Relaxed structures: Al5P4As

Hydrostatic pressure was applied to Al5P4As. The atoms and the lattice relaxed at each pressure.

Al5P4As (I-4), relaxed in r2SCAN (VASP):
{"group": "I-4", "cell": {"a": 8.714, "c": 5.512}, "sites": [["Al", "2d", 0, 0.5, 0.75], ["Al", "8g", 0.1023, 0.7958, 0.2429], ["As", "2b", 0, 0, 0.5], ["P", "8g", 0.0998, 0.3016, 0.0001]]}

Al5P4As (I-4), relaxed in LDA (VASP):
{"group": "I-4", "cell": {"a": 8.667, "c": 5.483}, "sites": [["Al", "2d", 0, 0.5, 0.75], ["Al", "8g", 0.1023, 0.7958, 0.2426], ["As", "2b", 0, 0, 0.5], ["P", "8g", 0.0998, 0.3018, 0]]}

Al5P4As (I-4), at 0.5 GPa, relaxed in r2SCAN (VASP):
{"group": "I-4", "cell": {"a": 8.698, "c": 5.502}, "sites": [["Al", "2d", 0, 0.5, 0.75], ["Al", "8g", 0.1023, 0.7958, 0.2429], ["As", "2b", 0, 0, 0.5], ["P", "8g", 0.0998, 0.3017, 0]]}

Al5P4As (I-4), at 0.5 GPa, relaxed in PBEsol (GPAW):
{"group": "I-4", "cell": {"a": 8.705, "c": 5.506}, "sites": [["Al", "2d", 0, 0.5, 0.75], ["Al", "8g", 0.1024, 0.7957, 0.2425], ["As", "2b", 0, 0, 0.5], ["P", "8g", 0.0999, 0.3018, 0]]}

Al5P4As (I-4), at 0.5 GPa, relaxed in LDA (VASP):
{"group": "I-4", "cell": {"a": 8.651, "c": 5.472}, "sites": [["Al", "2d", 0, 0.5, 0.75], ["Al", "8g", 0.1023, 0.7958, 0.2426], ["As", "2b", 0, 0, 0.5], ["P", "8g", 0.0999, 0.3018, 0]]}

Al5P4As (I-4), at 1 GPa, relaxed in r2SCAN (VASP):
{"group": "I-4", "cell": {"a": 8.682, "c": 5.492}, "sites": [["Al", "2d", 0, 0.5, 0.75], ["Al", "8g", 0.1023, 0.7958, 0.2429], ["As", "2b", 0, 0, 0.5], ["P", "8g", 0.0998, 0.3017, 0]]}

Al5P4As (I-4), at 1 GPa, relaxed in PBEsol (GPAW):
{"group": "I-4", "cell": {"a": 8.688, "c": 5.495}, "sites": [["Al", "2d", 0, 0.5, 0.75], ["Al", "8g", 0.1024, 0.7957, 0.2424], ["As", "2b", 0, 0, 0.5], ["P", "8g", 0.0999, 0.3018, 0]]}

Al5P4As (I-4), at 1 GPa, relaxed in LDA (VASP):
{"group": "I-4", "cell": {"a": 8.635, "c": 5.462}, "sites": [["Al", "2d", 0, 0.5, 0.75], ["Al", "8g", 0.1023, 0.7958, 0.2426], ["As", "2b", 0, 0, 0.5], ["P", "8g", 0.0999, 0.3018, 0]]}

Al5P4As (I-4), at 1.5 GPa, relaxed in r2SCAN (VASP):
{"group": "I-4", "cell": {"a": 8.667, "c": 5.482}, "sites": [["Al", "2d", 0, 0.5, 0.75], ["Al", "8g", 0.1023, 0.7959, 0.2428], ["As", "2b", 0, 0, 0.5], ["P", "8g", 0.0998, 0.3017, 0]]}

Al5P4As (I-4), at 1.5 GPa, relaxed in PBEsol (GPAW):
{"group": "I-4", "cell": {"a": 8.672, "c": 5.485}, "sites": [["Al", "2d", 0, 0.5, 0.75], ["Al", "8g", 0.1024, 0.7957, 0.2424], ["As", "2b", 0, 0, 0.5], ["P", "8g", 0.0999, 0.3018, 0]]}

Al5P4As (I-4), at 1.5 GPa, relaxed in LDA (VASP):
{"group": "I-4", "cell": {"a": 8.619, "c": 5.452}, "sites": [["Al", "2d", 0, 0.5, 0.75], ["Al", "8g", 0.1023, 0.7958, 0.2425], ["As", "2b", 0, 0, 0.5], ["P", "8g", 0.0999, 0.3018, 0]]}

Al5P4As (I-4), at 2 GPa, relaxed in r2SCAN (VASP):
{"group": "I-4", "cell": {"a": 8.652, "c": 5.472}, "sites": [["Al", "2d", 0, 0.5, 0.75], ["Al", "8g", 0.1023, 0.7959, 0.2428], ["As", "2b", 0, 0, 0.5], ["P", "8g", 0.0998, 0.3017, 0]]}

Al5P4As (I-4), at 2 GPa, relaxed in PBEsol (GPAW):
{"group": "I-4", "cell": {"a": 8.656, "c": 5.475}, "sites": [["Al", "2d", 0, 0.5, 0.75], ["Al", "8g", 0.1024, 0.7957, 0.2424], ["As", "2b", 0, 0, 0.5], ["P", "8g", 0.0999, 0.3018, 0]]}

Al5P4As (I-4), at 2 GPa, relaxed in LDA (VASP):
{"group": "I-4", "cell": {"a": 8.604, "c": 5.442}, "sites": [["Al", "2d", 0, 0.5, 0.75], ["Al", "8g", 0.1023, 0.7958, 0.2425], ["As", "2b", 0, 0, 0.5], ["P", "8g", 0.0999, 0.3018, 0]]}
